Relaxed structures: CaRhBi2

Films of CaRhBi2 were cut with (100) or (101) faces. Each has the bulk's composition, and bare surfaces. Indices refer to the conventional cell of the ordered crystal (P4/nmm). The in-plane lattice was held at the bulk's, and all atoms relaxed.

The (101) surface of CaRhBi2 (P4/nmm), 8.2 Å film, relaxed in r2SCAN:
16
Lattice="10.8952 0 0 0 4.5562 0 0 0 20.425" pbc="T T F"
Bi 8.993 0 6.447
Bi 4.243 0 6.977
Rh 9.81 2.278 7.509
Ca 1.05 0 7.928
Ca 6.932 2.278 7.932
Bi 3.614 2.278 8.948
Rh 9.009 0 9.244
Bi 10.336 2.278 10.058
Bi 6.603 0 10.367
Rh 7.93 2.278 11.181
Bi 2.429 0 11.477
Ca 10.007 0 12.493
Ca 4.994 2.278 12.497
Rh 7.129 0 12.916
Bi 1.801 2.278 13.448
Bi 7.946 2.278 13.978

The (101) surface of CaRhBi2 (P4/nmm), 8.2 Å film, relaxed in PBEsol:
16
Lattice="10.6389 0 0 0 4.5226 0 0 0 20.425" pbc="T T F"
Bi 8.727 0 6.465
Bi 4.197 0 7.089
Rh 9.583 2.261 7.516
Ca 1.01 0 7.908
Ca 6.785 2.261 7.996
Bi 3.504 2.261 9.033
Rh 8.801 0 9.257
Bi 10.158 2.261 10.058
Bi 6.382 0 10.367
Rh 7.739 2.261 11.168
Bi 2.398 0 11.392
Ca 9.755 0 12.429
Ca 4.891 2.261 12.517
Rh 6.957 0 12.909
Bi 1.704 2.261 13.336
Bi 7.813 2.261 13.96
